Relaxed structures from a DFT study of S on O's site in ZnInGaO4 (R3m)

They can include metastable forms and reference structures, such as a clean host or a free molecule. Learned potentials proposed many of the starting structures, and made any amorphous part.

A periodic cell (Ga25In25O99SZn25, charge +1, atomic moments summing to 0.9 μB), relaxed in r2SCAN:
175
Lattice="-8.2766 -4.7785 8.5883 0 9.557 8.5883 -8.2766 4.7785 -8.5883" pbc="T T T"
Ga -9.93 3.825 -6.072
Ga -6.622 3.824 -6.07
O -8.276 4.779 -6.087
Ga -8.277 6.687 -6.07
O -9.93 3.828 -4.126
O -6.627 3.83 -4.123
O -8.277 6.684 -4.122
In -9.946 1.9 -3.092
In -6.611 1.9 -3.087
In -11.607 4.771 -3.095
In -4.949 4.77 -3.085
In -9.936 7.667 -3.093
In -6.619 7.667 -3.088
In -13.245 1.91 -3.029
In -3.311 1.912 -3.027
In -8.281 4.775 -3.046
In -8.275 10.516 -3.026
O -8.28 2.815 -2.056
O -9.985 5.765 -2.053
O -11.579 2.872 -1.994
O -4.978 2.873 -1.986
O -6.58 5.762 -2.047
O -8.278 8.591 -1.991
Zn -8.293 2.587 -0.127
Zn -10.219 5.909 -0.142
Zn -6.375 5.909 -0.125
Zn -11.586 2.857 -0.031
Zn -4.971 2.866 -0.023
Zn -8.273 8.606 -0.028
S -8.296 4.801 0.335
O -11.634 4.782 0.546
O -9.966 7.696 0.549
O -13.239 1.916 0.551
O -9.958 1.854 0.557
O -6.615 1.875 0.556
O -3.32 1.92 0.551
O -4.937 4.793 0.553
O -6.581 7.708 0.558
O -8.277 10.509 0.551
Ga -11.586 -0.958 2.525
Ga -8.277 -0.957 2.533
Ga -4.967 -0.956 2.523
O -13.24 0.003 2.512
O -9.93 -0.003 2.519
O -6.622 0.001 2.515
O -3.312 0.004 2.513
Ga -13.233 1.916 2.518
Ga -9.93 1.904 2.542
Ga -6.626 1.906 2.545
Ga -3.321 1.918 2.518
O -14.895 2.867 2.51
O -11.571 2.878 2.485
O -4.984 2.879 2.481
O -1.658 2.868 2.512
Ga -14.899 4.779 2.526
Ga -11.588 4.779 2.544
Ga -4.964 4.784 2.549
Ga -1.654 4.779 2.526
O -13.239 5.73 2.506
O -9.931 5.733 2.519
O -3.312 5.732 2.504
Ga -13.239 7.643 2.534
Ga -9.935 7.647 2.541
Ga -3.308 7.647 2.535
Ga -6.614 7.651 2.544
O -11.586 8.601 2.509
O -8.278 8.581 2.484
O -4.96 8.604 2.513
Ga -11.589 10.515 2.524
Ga -8.276 10.502 2.515
Ga -4.962 10.516 2.527
O -9.93 11.467 2.51
O -6.621 11.466 2.514
O -8.277 2.854 2.57
O -6.608 5.743 2.562
Ga -8.263 4.772 2.673
O -11.579 -0.964 4.473
O -8.277 -0.956 4.482
O -4.98 -0.965 4.471
O -13.222 1.926 4.459
O -9.94 1.909 4.494
O -6.616 1.91 4.495
O -3.337 1.927 4.456
O -14.899 4.794 4.47
O -11.58 4.782 4.488
O -4.962 4.776 4.496
O -1.653 4.796 4.471
O -13.242 7.643 4.48
O -9.932 7.636 4.486
O -3.31 7.644 4.482
O -6.622 7.652 4.493
O -11.601 10.507 4.47
O -8.279 10.483 4.453
O -4.954 10.51 4.473
O -8.282 4.784 4.551
In -8.277 -2.867 5.552
In -9.934 -0.006 5.556
In -6.625 -0.006 5.555
In -11.586 2.869 5.563
In -8.278 2.852 5.585
In -4.968 2.868 5.564
In -13.244 5.737 5.555
In -9.943 5.741 5.606
In -6.609 5.744 5.588
In -3.308 5.74 5.559
In -14.896 8.601 5.554
In -11.591 8.6 5.553
In -8.278 8.6 5.56
In -4.962 8.606 5.558
In -1.655 8.602 5.553
O -9.932 -1.914 6.614
O -6.621 -1.914 6.614
O -8.278 0.945 6.623
O -4.962 0.949 6.611
O -11.595 0.951 6.615
O -13.247 3.824 6.611
O -9.937 3.818 6.635
O -6.619 3.821 6.63
O -3.304 3.823 6.611
O -14.898 6.691 6.614
O -11.598 6.696 6.626
O -8.275 6.698 6.634
O -4.957 6.697 6.625
O -1.652 6.692 6.614
O -13.242 9.558 6.613
O -9.936 9.56 6.606
O -6.621 9.565 6.611
O -3.308 9.559 6.614
Zn -9.931 -1.919 8.578
Zn -6.624 -1.921 8.577
Zn -11.544 0.965 8.576
Zn -8.28 0.957 8.586
Zn -5.021 0.96 8.568
Zn -9.923 3.826 8.598
Zn -6.624 3.826 8.594
Zn -13.199 3.877 8.576
Zn -3.349 3.876 8.57
Zn -14.901 6.696 8.58
Zn -11.582 6.694 8.592
Zn -8.273 6.686 8.599
Zn -4.971 6.697 8.59
Zn -1.651 6.697 8.58
Zn -9.953 9.504 8.571
Zn -6.608 9.516 8.574
Zn -13.248 9.558 8.579
Zn -3.307 9.559 8.579
O -8.278 -2.867 9.141
O -9.925 -0.008 9.144
O -6.635 -0.01 9.144
O -11.584 2.867 9.148
O -4.962 2.861 9.144
O -13.241 5.758 9.15
O -3.311 5.756 9.148
O -14.9 8.604 9.142
O -11.604 8.595 9.149
O -8.277 8.601 9.149
O -4.954 8.602 9.149
O -1.655 8.606 9.141
O -8.274 2.861 9.15
O -9.931 5.734 9.151
O -6.618 5.732 9.152
O -8.276 0.953 11.09
Ga -8.274 2.865 11.122
O -9.929 3.82 11.098
O -6.615 3.818 11.094
Ga -9.93 5.734 11.121
Ga -6.619 5.733 11.121
O -11.583 6.689 11.098
O -8.274 6.689 11.099
O -4.966 6.691 11.094
O -8.275 2.866 13.069
O -9.933 5.734 13.07
O -6.62 5.732 13.068
O -8.275 4.778 15.197
Zn -8.276 4.778 17.163

A periodic cell (Ga25In25O99SZn25, charge +3, atomic moments summing to 0.8 μB), relaxed in r2SCAN:
175
Lattice="-8.2766 -4.7785 8.5883 0 9.557 8.5883 -8.2766 4.7785 -8.5883" pbc="T T T"
Ga -9.925 3.84 -6.063
Ga -6.579 3.801 -6.117
Ga -8.285 6.701 -6.071
O -8.244 4.775 -5.943
O -6.489 3.742 -4.169
O -9.933 3.866 -4.066
O -8.315 6.722 -4.092
In -8.124 4.739 -3.341
In -9.925 1.91 -3.062
In -6.556 1.872 -3.062
In -11.644 4.725 -3.097
In -4.883 4.771 -3.084
In -6.592 7.669 -3.081
In -9.906 7.761 -3.115
In -13.259 1.906 -3.018
In -3.281 1.904 -3.048
In -8.274 10.55 -3.023
O -6.541 5.736 -2.121
O -11.568 2.899 -1.976
O -8.216 2.872 -2.027
O -4.932 2.862 -1.995
O -8.288 8.594 -1.985
O -9.477 5.486 -1.708
S -8.734 4.968 -0.36
Zn -6.462 5.856 -0.164
Zn -8.293 2.544 -0.107
Zn -13.242 0.007 0.001
Zn -3.289 0.019 -0.031
Zn -11.622 2.846 -0.013
Zn -4.935 2.867 -0.046
Zn -8.261 8.649 -0.025
Zn -6.625 11.467 -0.002
Zn -10.591 6.076 0.375
O -9.97 1.879 0.546
O -4.997 4.777 0.541
O -6.627 7.664 0.538
O -13.267 1.919 0.563
O -6.598 1.919 0.553
O -3.307 1.917 0.57
O -11.826 4.735 0.604
O -9.977 7.8 0.586
O -8.297 10.532 0.565
O -8.286 3.019 2.333
O -9.929 5.731 2.422
O -6.77 5.675 2.361
Ga -11.569 -0.95 2.522
Ga -8.265 -0.937 2.529
Ga -4.97 -0.938 2.528
O -13.222 0.006 2.492
O -9.916 0.03 2.512
O -6.616 0.046 2.514
Ga -13.243 1.911 2.522
Ga -9.923 1.933 2.536
Ga -3.295 1.911 2.525
Ga -6.623 1.953 2.533
O -11.573 2.869 2.502
Ga -14.928 4.778 2.549
Ga -5.017 4.781 2.517
Ga -1.686 4.796 2.515
O -3.361 5.723 2.506
Ga -6.64 7.628 2.527
Ga -3.324 7.639 2.524
O -8.273 8.611 2.516
O -4.991 8.577 2.507
Ga -8.273 10.529 2.528
Ga -4.963 10.497 2.521
O -6.614 11.451 2.488
O -3.304 0.015 2.577
O -14.908 2.862 2.553
O -4.942 2.865 2.568
O -1.667 2.879 2.565
Ga -11.666 4.744 2.627
O -13.275 5.745 2.583
Ga -13.238 7.655 2.566
Ga -9.929 7.72 2.624
O -11.587 8.63 2.565
Ga -11.586 10.548 2.557
O -9.922 11.498 2.57
Ga -8.333 4.807 2.864
O -11.537 -0.962 4.46
O -8.263 -0.951 4.469
O -5.003 -0.966 4.474
O -13.19 1.932 4.455
O -9.86 1.964 4.471
O -6.673 1.965 4.476
O -14.917 4.796 4.496
O -11.545 4.807 4.525
O -5.033 4.813 4.473
O -1.668 4.85 4.464
O -9.923 7.612 4.527
O -6.629 7.58 4.473
O -13.237 7.663 4.507
O -3.305 7.652 4.466
O -11.592 10.536 4.503
O -8.255 10.512 4.485
O -4.932 10.486 4.462
O -3.228 1.877 4.574
O -8.3 4.795 4.675
In -8.268 -2.861 5.541
In -9.903 0.006 5.531
In -6.635 0.007 5.534
In -4.967 2.883 5.525
In -3.322 5.764 5.532
In -4.951 8.59 5.53
In -1.648 8.607 5.538
In -11.563 2.873 5.567
In -13.252 5.752 5.572
In -14.894 8.612 5.562
In -11.592 8.62 5.578
In -8.259 8.6 5.569
In -8.273 2.858 5.707
In -9.956 5.758 5.739
In -6.606 5.752 5.699
O -9.914 -1.908 6.602
O -6.622 -1.899 6.616
O -8.262 0.929 6.644
O -11.546 0.958 6.601
O -4.948 0.964 6.589
O -13.235 3.829 6.607
O -3.295 3.824 6.593
O -14.904 6.703 6.626
O -4.932 6.708 6.645
O -1.661 6.704 6.613
O -6.595 9.543 6.61
O -13.244 9.573 6.629
O -9.916 9.576 6.612
O -3.297 9.555 6.603
O -9.95 3.811 6.685
O -6.576 3.809 6.675
O -11.621 6.723 6.66
O -8.267 6.729 6.685
Zn -5.155 0.978 8.543
Zn -3.39 3.966 8.55
Zn -9.934 -1.916 8.556
Zn -6.648 -1.927 8.577
Zn -8.325 0.941 8.613
Zn -11.585 0.954 8.57
Zn -13.222 3.846 8.575
Zn -11.599 6.692 8.633
Zn -4.959 6.734 8.616
Zn -1.647 6.732 8.572
Zn -9.942 9.504 8.579
Zn -6.582 9.533 8.58
Zn -9.939 3.816 8.656
Zn -6.609 3.824 8.652
Zn -8.267 6.702 8.656
O -11.608 2.849 9.15
O -8.266 2.853 9.148
O -13.253 5.73 9.149
O -9.931 5.74 9.148
O -14.917 8.614 9.134
O -11.589 8.608 9.15
O -8.299 -2.886 9.169
O -9.966 -0.022 9.153
O -6.684 -0.029 9.174
O -4.912 2.849 9.166
O -6.593 5.744 9.152
O -3.295 5.797 9.18
O -8.255 8.636 9.152
O -4.932 8.635 9.165
O -1.637 8.637 9.175
O -8.301 0.956 11.097
Ga -8.277 2.866 11.121
O -9.939 3.817 11.072
O -6.611 3.824 11.073
Ga -9.93 5.738 11.116
Ga -6.613 5.743 11.123
O -11.589 6.691 11.081
O -8.269 6.705 11.072
O -4.964 6.712 11.103
O -8.266 2.885 13.061
O -9.915 5.735 13.052
O -6.619 5.735 13.063
O -8.276 4.789 15.187
Zn -8.276 4.786 17.127

A periodic cell (Ga25In25O99SZn25, charge +6), relaxed in r2SCAN:
175
Lattice="-8.2766 -4.7785 8.5883 0 9.557 8.5883 -8.2766 4.7785 -8.5883" pbc="T T T"
Ga -6.616 3.826 -6.079
Ga -9.923 3.854 -6.064
Ga -8.291 6.678 -6.064
O -8.271 4.783 -5.995
O -6.555 3.793 -4.135
O -9.902 3.851 -4.061
O -8.281 6.659 -4.059
In -11.653 4.684 -3.221
In -9.879 7.761 -3.225
In -13.285 1.884 -3.057
In -9.926 1.89 -3.086
In -6.595 1.893 -3.081
In -3.305 1.916 -3.07
In -8.179 4.728 -3.145
In -4.929 4.777 -3.079
In -6.593 7.661 -3.086
In -8.27 10.575 -3.056
O -11.607 2.876 -2.032
O -8.265 2.88 -1.991
O -4.959 2.871 -2.012
O -6.621 5.728 -1.989
O -8.29 8.623 -2.032
O -9.852 5.684 -1.796
Zn -11.839 6.847 -1.019
S -9.729 5.618 -0.217
Zn -3.297 0.041 -0.06
Zn -8.256 2.521 -0.118
Zn -11.59 2.743 -0.093
Zn -4.923 2.858 -0.083
Zn -6.309 5.908 -0.114
Zn -8.159 8.69 -0.095
Zn -13.277 0.015 0.021
Zn -6.589 0.002 -0.001
Zn -6.643 11.501 0.019
O -11.095 5.009 0.127
O -9.903 7.106 0.118
O -9.943 1.924 0.543
O -6.631 7.668 0.543
O -6.567 1.943 0.565
O -3.314 1.926 0.602
O -13.257 1.967 0.552
O -4.958 4.736 0.563
O -8.328 10.516 0.553
O -8.29 3.029 2.335
O -13.161 5.674 2.27
O -6.762 5.68 2.333
O -11.491 8.572 2.27
O -11.583 3.014 2.356
O -8.398 8.538 2.35
Ga -11.592 -0.928 2.522
Ga -8.288 -0.928 2.528
Ga -4.994 -0.923 2.525
O -13.25 0.042 2.495
O -6.639 0.049 2.514
O -9.936 0.067 2.502
Ga -13.241 1.944 2.522
Ga -6.652 1.947 2.506
Ga -3.308 1.917 2.524
Ga -9.942 1.978 2.526
Ga -5.006 4.8 2.505
Ga -1.693 4.797 2.525
O -9.911 5.733 2.465
O -3.356 5.738 2.516
Ga -13.186 7.618 2.544
Ga -6.679 7.636 2.526
Ga -3.333 7.653 2.527
O -5.019 8.583 2.501
Ga -8.299 10.508 2.523
Ga -4.985 10.513 2.522
O -6.654 11.464 2.496
O -14.92 2.843 2.598
Ga -14.944 4.741 2.575
Ga -11.574 10.58 2.574
O -9.919 11.511 2.595
O -3.317 0.021 2.675
O -4.968 2.877 2.686
O -1.669 2.873 2.679
Ga -11.56 4.813 2.786
Ga -9.944 7.621 2.79
Ga -8.305 4.804 2.872
O -11.578 -0.949 4.45
O -13.174 7.613 4.449
O -8.311 -0.963 4.459
O -5.071 -0.958 4.482
O -13.176 1.948 4.467
O -6.747 1.915 4.467
O -9.928 2 4.46
O -14.842 4.834 4.478
O -5.027 4.898 4.465
O -1.7 4.883 4.482
O -6.691 7.613 4.46
O -3.316 7.692 4.459
O -11.601 10.446 4.478
O -8.27 10.447 4.467
O -4.96 10.513 4.45
O -3.296 1.909 4.607
O -11.562 4.831 4.624
O -9.957 7.611 4.626
O -8.313 4.808 4.69
In -5.07 2.935 5.277
In -8.299 -2.873 5.529
In -9.949 0.007 5.5
In -6.693 -0.018 5.526
In -3.326 5.819 5.526
In -4.974 8.625 5.504
In -1.656 8.635 5.532
In -11.587 2.865 5.645
In -14.9 8.609 5.553
In -8.268 8.615 5.65
In -8.311 2.857 5.701
In -13.257 5.759 5.678
In -6.624 5.782 5.7
In -11.61 8.613 5.68
In -9.95 5.753 5.842
O -9.941 -1.9 6.587
O -6.641 -1.908 6.595
O -11.578 0.941 6.62
O -8.29 0.924 6.633
O -13.273 3.812 6.643
O -6.561 3.796 6.618
O -14.92 6.722 6.633
O -4.941 6.73 6.633
O -1.663 6.719 6.597
O -13.277 9.571 6.634
O -9.932 9.6 6.645
O -6.597 9.572 6.623
O -3.319 9.574 6.589
O -4.918 0.97 6.682
O -9.954 3.796 6.724
O -3.295 3.791 6.676
O -11.635 6.724 6.723
O -8.257 6.735 6.725
Zn -6.686 -2.003 8.536
Zn -9.947 -1.929 8.525
Zn -1.606 6.808 8.54
Zn -11.562 0.948 8.582
Zn -8.411 0.929 8.589
Zn -5.436 0.952 8.645
Zn -13.207 3.869 8.609
Zn -6.676 3.859 8.592
Zn -3.551 4.25 8.64
Zn -5.01 6.828 8.587
Zn -9.946 9.519 8.612
Zn -9.941 3.817 8.699
Zn -11.61 6.715 8.696
Zn -8.267 6.724 8.699
O -4.895 2.832 9.012
O -8.253 2.821 9.141
O -9.932 5.746 9.145
O -6.567 5.745 9.142
O -8.332 -2.874 9.178
O -9.985 -0.06 9.182
O -6.816 -0.128 9.204
O -11.616 2.84 9.154
O -13.283 5.747 9.153
O -3.294 5.98 9.204
O -14.932 8.627 9.151
O -11.611 8.646 9.154
O -8.258 8.659 9.155
O -4.932 8.686 9.182
O -1.67 8.669 9.178
O -9.927 3.813 11.047
O -6.544 3.783 10.998
O -8.258 6.702 11.048
O -8.3 0.949 11.138
Ga -8.262 2.861 11.117
Ga -9.932 5.742 11.113
Ga -6.604 5.732 11.117
O -11.599 6.705 11.06
O -4.967 6.722 11.139
O -8.253 2.91 13.045
O -9.934 5.742 13.035
O -6.64 5.702 13.045
O -8.286 4.792 15.191
Zn -8.287 4.794 17.136

A periodic cell (Ga25In25O99SZn25, charge +5, atomic moments summing to 0.7 μB), relaxed in r2SCAN:
175
Lattice="-8.2766 -4.7785 8.5883 0 9.557 8.5883 -8.2766 4.7785 -8.5883" pbc="T T T"
Ga -9.945 3.805 -6.078
Ga -6.619 3.817 -6.057
O -8.275 4.749 -5.972
Ga -8.244 6.654 -6.042
O -10.016 3.765 -4.127
O -6.644 3.83 -4.05
O -8.24 6.633 -4.036
In -4.851 4.645 -3.28
In -8.387 4.691 -3.179
In -6.656 7.717 -3.157
In -13.25 1.902 -3.054
In -11.638 4.76 -3.062
In -9.955 7.637 -3.066
In -9.962 1.874 -3.043
In -6.615 1.877 -3.035
In -3.267 1.858 -3.018
In -8.267 10.548 -3.022
O -11.601 2.859 -1.979
O -8.297 2.879 -1.965
O -4.944 2.885 -2.027
O -9.942 5.701 -1.992
O -8.268 8.589 -1.995
O -6.847 5.671 -1.64
Zn -4.895 6.452 -0.79
S -7.452 5.837 -0.213
Zn -8.275 2.501 -0.084
Zn -10.252 5.892 -0.106
Zn -8.489 8.758 -0.077
Zn -6.583 -0.016 0.046
Zn -3.292 0.027 0.039
Zn -14.871 2.837 -0.031
Zn -11.624 2.838 -0.037
Zn -4.92 2.946 -0.046
O -6.947 7.192 0.246
O -6.561 1.949 0.542
O -4.854 4.907 0.486
O -13.236 1.883 0.617
O -9.971 1.912 0.573
O -3.288 1.963 0.563
O -11.601 4.733 0.586
O -9.978 7.671 0.56
O -8.254 10.549 0.567
O -8.272 3.002 2.341
O -5.077 8.517 2.294
O -9.813 5.664 2.375
O -8.199 8.551 2.404
Ga -11.542 -0.97 2.516
Ga -8.257 -0.945 2.537
Ga -4.961 -0.949 2.528
O -9.909 0.025 2.505
O -6.612 0.047 2.492
O -3.305 0.015 2.496
Ga -13.24 1.891 2.546
Ga -9.917 1.923 2.538
Ga -3.303 1.921 2.526
Ga -6.599 1.959 2.524
O -4.953 2.928 2.473
Ga -14.825 4.776 2.538
Ga -4.955 4.816 2.504
O -6.698 5.726 2.456
O -3.226 5.683 2.468
Ga -9.902 7.626 2.547
Ga -13.217 7.65 2.533
O -11.545 8.583 2.536
Ga -11.575 10.504 2.537
Ga -8.264 10.504 2.546
O -9.911 11.449 2.513
O -1.61 2.813 2.619
O -11.589 2.851 2.631
Ga -1.542 4.719 2.61
Ga -11.549 4.76 2.554
O -13.176 5.731 2.58
Ga -3.322 7.599 2.552
Ga -4.981 10.514 2.572
O -6.623 11.474 2.579
O -13.219 -0.024 2.681
O -14.876 2.862 2.656
Ga -6.645 7.594 2.788
Ga -8.255 4.775 2.889
O -11.442 -1.023 4.462
O -8.247 -0.968 4.473
O -4.983 -0.963 4.463
O -9.854 1.902 4.498
O -3.338 1.907 4.477
O -6.665 1.963 4.462
O -14.82 4.82 4.528
O -11.55 4.787 4.54
O -5.001 4.839 4.466
O -1.628 4.782 4.519
O -9.88 7.578 4.486
O -3.368 7.65 4.466
O -13.232 7.686 4.474
O -4.955 10.436 4.487
O -11.589 10.499 4.477
O -8.28 10.458 4.498
O -13.277 1.864 4.582
O -6.611 7.615 4.626
O -8.267 4.772 4.703
In -8.255 -2.884 5.543
In -6.61 -0.005 5.523
In -11.529 2.843 5.483
In -4.973 2.882 5.524
In -13.214 5.817 5.494
In -14.896 8.619 5.55
In -11.577 8.605 5.529
In -9.867 -0.036 5.566
In -3.309 5.734 5.562
In -1.649 8.59 5.563
In -8.254 2.833 5.712
In -9.933 5.739 5.732
In -8.285 8.592 5.659
In -4.945 8.596 5.686
In -6.583 5.723 5.764
O -9.904 -1.931 6.623
O -6.611 -1.914 6.612
O -4.978 0.963 6.6
O -3.311 3.813 6.604
O -14.863 6.68 6.613
O -1.654 6.69 6.619
O -9.953 9.544 6.64
O -13.234 9.553 6.606
O -11.651 0.919 6.656
O -8.259 0.91 6.655
O -9.975 3.774 6.679
O -6.58 3.785 6.691
O -11.624 6.688 6.653
O -8.277 6.7 6.714
O -4.913 6.685 6.688
O -3.278 9.55 6.653
O -6.622 9.582 6.664
O -13.29 3.446 6.815
Zn -13.242 9.564 8.544
Zn -9.848 -2.025 8.574
Zn -8.133 0.924 8.611
Zn -4.976 0.95 8.554
Zn -9.884 3.795 8.646
Zn -3.385 3.873 8.567
Zn -12.973 4.092 8.643
Zn -1.673 6.731 8.587
Zn -14.913 6.751 8.564
Zn -11.548 6.754 8.624
Zn -16.527 9.541 8.566
Zn -9.943 9.525 8.606
Zn -6.601 3.807 8.664
Zn -8.269 6.694 8.683
Zn -4.949 6.692 8.66
Zn -11.219 0.769 8.789
O -11.606 2.762 9.11
O -8.201 -2.914 9.197
O -9.673 -0.154 9.233
O -6.534 -0.06 9.189
O -8.259 2.81 9.169
O -4.941 2.827 9.169
O -9.955 5.713 9.151
O -6.609 5.723 9.159
O -3.283 5.732 9.164
O -13.254 5.846 9.186
O -14.87 8.626 9.186
O -11.608 8.635 9.175
O -8.27 8.63 9.158
O -4.939 8.609 9.157
O -1.625 8.621 9.157
O -9.958 3.783 11.047
Ga -8.261 2.85 11.14
O -6.608 3.811 11.085
Ga -9.932 5.715 11.13
Ga -6.613 5.731 11.125
O -11.591 6.671 11.104
O -8.282 6.69 11.072
O -4.952 6.689 11.09
O -8.193 0.938 11.176
O -8.279 2.88 13.076
O -9.914 5.697 13.065
O -6.62 5.731 13.058
O -8.264 4.77 15.207

A periodic cell (Ga25In25O99SZn25, charge +6), relaxed in r2SCAN:
175
Lattice="-8.2766 -4.7785 8.5883 0 9.557 8.5883 -8.2766 4.7785 -8.5883" pbc="T T T"
Ga -9.906 3.824 -6.067
Ga -6.642 3.822 -6.065
Ga -8.277 6.699 -6.083
O -8.273 4.787 -5.999
O -9.897 3.844 -4.063
O -6.654 3.845 -4.061
O -8.276 6.769 -4.138
In -10.054 1.91 -3.225
In -6.494 1.907 -3.238
In -13.292 1.897 -3.06
In -3.259 1.896 -3.056
In -11.608 4.802 -3.088
In -4.943 4.8 -3.082
In -8.277 4.895 -3.148
In -9.942 7.685 -3.083
In -6.61 7.687 -3.082
In -8.275 10.524 -3.078
O -4.965 2.849 -2.033
O -11.596 2.857 -2.036
O -9.918 5.747 -1.991
O -6.636 5.744 -1.99
O -8.276 8.614 -2.017
O -8.293 2.951 -1.794
Zn -8.256 0.674 -1.034
S -8.294 3.106 -0.218
Zn -4.858 2.925 -0.089
Zn -11.731 2.951 -0.103
Zn -10.213 5.932 -0.114
Zn -6.326 5.928 -0.114
Zn -8.27 8.655 -0.091
Zn -14.912 2.841 0.016
Zn -1.647 2.839 0.017
O -9.5 2.223 0.136
O -7.084 2.227 0.124
O -13.214 1.878 0.548
O -3.342 1.876 0.546
O -11.588 4.778 0.539
O -4.957 4.769 0.536
O -9.883 7.69 0.561
O -6.661 7.687 0.558
O -8.271 10.512 0.601
O -9.943 0.111 2.26
O -6.6 0.102 2.273
O -5.09 2.8 2.338
O -6.743 5.648 2.32
O -9.803 5.65 2.323
O -11.471 2.807 2.353
Ga -8.271 -0.886 2.54
Ga -13.222 1.903 2.52
Ga -3.334 1.9 2.517
O -14.873 2.848 2.49
O -1.683 2.846 2.489
O -8.274 2.898 2.462
Ga -11.541 4.747 2.524
Ga -5.006 4.74 2.519
Ga -14.881 4.768 2.521
Ga -1.667 4.766 2.518
O -13.193 5.706 2.497
O -3.356 5.701 2.497
Ga -13.23 7.632 2.527
Ga -9.921 7.612 2.502
Ga -6.625 7.609 2.498
Ga -3.317 7.627 2.523
O -11.559 8.569 2.513
O -4.987 8.568 2.508
Ga -11.577 10.48 2.52
Ga -8.274 10.521 2.521
Ga -4.969 10.477 2.517
Ga -11.646 -0.97 2.568
Ga -4.905 -0.971 2.571
O -13.278 -0.001 2.588
O -3.273 -0.003 2.589
O -8.273 8.603 2.689
O -9.921 11.461 2.674
O -6.624 11.459 2.679
Ga -9.895 1.928 2.773
Ga -6.657 1.92 2.778
Ga -8.273 4.752 2.865
O -8.278 -0.869 4.445
O -14.89 4.793 4.448
O -1.659 4.789 4.446
O -11.52 -0.93 4.472
O -5.034 -0.926 4.475
O -13.187 1.955 4.466
O -3.371 1.957 4.462
O -11.513 4.746 4.455
O -5.037 4.739 4.453
O -9.998 7.542 4.463
O -6.55 7.537 4.457
O -13.27 7.629 4.458
O -3.277 7.624 4.453
O -11.648 10.433 4.478
O -4.896 10.429 4.474
O -9.881 1.915 4.612
O -6.668 1.916 4.616
O -8.274 10.539 4.603
O -8.276 4.744 4.683
In -8.271 8.485 5.266
In -8.278 -2.863 5.549
In -13.249 5.727 5.502
In -3.3 5.722 5.497
In -14.918 8.594 5.528
In -11.641 8.559 5.528
In -4.902 8.551 5.515
In -1.632 8.593 5.529
In -11.594 2.876 5.639
In -4.958 2.876 5.646
In -9.925 -0.016 5.669
In -6.628 -0.016 5.673
In -9.963 5.718 5.7
In -6.587 5.716 5.694
In -8.276 2.851 5.83
O -9.921 -1.937 6.628
O -6.633 -1.939 6.629
O -11.616 0.943 6.639
O -4.934 0.943 6.642
O -13.257 3.845 6.616
O -3.292 3.845 6.617
O -14.901 6.684 6.583
O -11.625 6.702 6.633
O -4.925 6.698 6.627
O -1.651 6.682 6.584
O -8.271 6.767 6.613
O -13.255 9.547 6.594
O -3.296 9.544 6.591
O -8.277 0.909 6.714
O -9.97 3.825 6.718
O -6.581 3.827 6.718
O -9.895 9.605 6.676
O -6.64 9.585 6.663
Zn -14.924 6.694 8.521
Zn -1.617 6.694 8.523
Zn -13.356 9.553 8.538
Zn -3.192 9.552 8.535
Zn -11.533 0.969 8.606
Zn -5.015 0.976 8.611
Zn -13.238 3.861 8.577
Zn -3.303 3.86 8.578
Zn -11.675 6.605 8.594
Zn -8.281 6.633 8.586
Zn -4.867 6.585 8.583
Zn -6.377 9.104 8.617
Zn -10.163 9.197 8.647
Zn -8.273 0.934 8.687
Zn -9.949 3.823 8.693
Zn -6.599 3.827 8.694
O -8.266 8.69 9.009
O -8.277 -2.902 9.147
O -9.944 -0.033 9.15
O -11.63 2.861 9.15
O -8.273 2.868 9.144
O -9.96 5.782 9.139
O -6.59 5.788 9.137
O -6.603 -0.032 9.15
O -4.917 2.869 9.153
O -13.322 5.73 9.176
O -3.22 5.728 9.178
O -11.785 8.514 9.199
O -4.747 8.498 9.199
O -14.936 8.565 9.176
O -1.611 8.565 9.175
O -9.941 3.837 11.044
O -6.607 3.841 11.047
O -8.274 6.783 10.996
O -8.274 0.944 11.062
Ga -8.274 2.868 11.111
Ga -9.931 5.754 11.115
Ga -6.618 5.758 11.115
O -11.605 6.681 11.124
O -4.942 6.679 11.132
O -8.275 2.872 13.033
O -9.892 5.743 13.042
O -6.664 5.744 13.043
O -8.276 4.774 15.188
Zn -8.274 4.77 17.135

A periodic cell (Ga9In9O35SZn9, charge +6), relaxed in HSE06:
63
Lattice="-4.966 -8.6013 0 4.966 -8.6013 0 -1.6553 -4.7785 8.5883" pbc="T T T"
Zn -3.307 -5.853 0.006
Zn 0.081 -5.772 0.017
Zn -1.531 -2.797 0.007
Zn -1.575 -14.451 0.075
Zn 1.803 -8.598 0.078
O -1.128 -12.219 0.21
O 0.061 -10.122 0.202
Zn -1.737 -8.289 0.163
Zn 1.382 -2.956 0.167
O -3.191 -9.617 0.488
O 0.073 -15.368 0.594
O 3.42 -9.569 0.594
O 1.687 -6.698 0.632
O -1.608 -6.514 0.673
O -0.109 -3.936 0.672
O -3.177 -11.568 2.304
O -1.497 -8.647 2.305
O -1.592 -14.26 2.427
O 1.667 -14.205 2.412
O 3.213 -11.53 2.408
O 1.626 -8.68 2.42
Ga 0.064 -15.304 2.549
O 0.076 -11.501 2.515
Ga -3.199 -9.612 2.524
Ga 3.361 -9.593 2.549
O 0.107 -17.255 2.574
Ga -1.627 -6.659 2.601
Ga 1.711 -6.712 2.571
Ga -0.001 -3.848 2.599
Ga -1.565 -12.42 2.771
Ga 0.045 -9.619 2.772
O 0.06 -5.759 2.781
Ga 1.669 -12.421 2.926
O -3.156 -9.635 4.439
O -1.619 -18.175 4.506
O 0.042 -15.301 4.508
O -4.901 -12.303 4.495
O -1.716 -6.79 4.499
O -3.168 -15.363 4.563
O -1.606 -12.385 4.614
O -0.001 -9.602 4.616
O 1.682 -12.431 4.735
In -0.016 -5.712 5.257
In 0.135 -17.269 5.357
In -1.542 -14.286 5.511
In 1.679 -8.708 5.514
In -3.266 -11.454 5.647
In 1.694 -14.378 5.717
In 3.377 -11.467 5.715
In -1.636 -8.629 5.65
In 0.042 -11.485 5.807
O -1.513 -4.849 6.587
O -3.246 -13.443 6.718
O 0.013 -13.44 6.726
O -1.641 -10.509 6.689
O 1.722 -10.484 6.721
O -4.902 -10.437 6.673
O -3.332 -7.722 6.675
O 0.108 -7.651 6.723
O -1.6 -16.281 6.858
Zn -3.535 -15.14 7.578
S -1.441 -16.374 8.424
Zn -6.546 -13.416 8.545
